Computed properties of RhZn2Ga (P21/m)

The starting structure is a calculated one from the Alexandria database (agm003636005).

The geometry is from r2SCAN (VASP, 450 eV cutoff) under symmetry constraints. Values from PBEsol (VASP) and the machine-learned potential PET-OMAD-S follow a separate relaxation.

Computing times, on virtual CPUs of a shared Intel Xeon server
Method | k-points | One run
r2SCAN (VASP) | 8×9×8 | not given
r2SCAN (GPAW) | 8×9×8 | 7.3 min on 8 CPUs
PBEsol (VASP) | 8×9×8 | not given
TM (VASP) | 8×9×8 | not given
PET-OMAD-S | n/a | under 1 s on 1 CPU
One run is the wall time to compute the 8-atom cell from scratch, at fixed geometry with those k-points, plus any analysis of its bands, orbitals and charges, which differs between methods.

The density of states is a broadened average over interpolated bands, and can be 20% or more from the value at the Fermi level itself.

The crystal is monoclinic (P21/m). Its primitive cell in fractional coordinates:
a, b, c = 5.203, 4.13, 5.306 Å; α, β, γ = 90°, 99.92°, 90°
Zn 0.1042 0.75 0.6586
Zn 0.8958 0.25 0.3414
Zn 0.6221 0.75 0.5403
Zn 0.3779 0.25 0.4597
Ga 0.6745 0.75 0.053
Ga 0.3255 0.25 0.947
Rh 0.1916 0.75 0.1723
Rh 0.8084 0.25 0.8277

At 0 K, PBEsol finds no imaginary vibration at the zone centre.

Property | Method and value
Formation energy (eV/atom) | r2SCAN gives −0.375, PBEsol gives −0.357, PET-OMAD-S gives −0.388
Volume per atom (Å³) | r2SCAN gives 14.04, PBEsol gives 13.85, PET-OMAD-S gives 13.75
Bulk modulus (GPa) | PET-OMAD-S gives 133
Density of states at E_F (states/eV per atom) | r2SCAN gives 0.35, PBEsol gives 0.38
Highest phonon at Γ (cm⁻¹) | PBEsol gives 264, PET-OMAD-S gives 252

It has no band gap in r2SCAN, and the states at the Fermi level are mainly Rh d.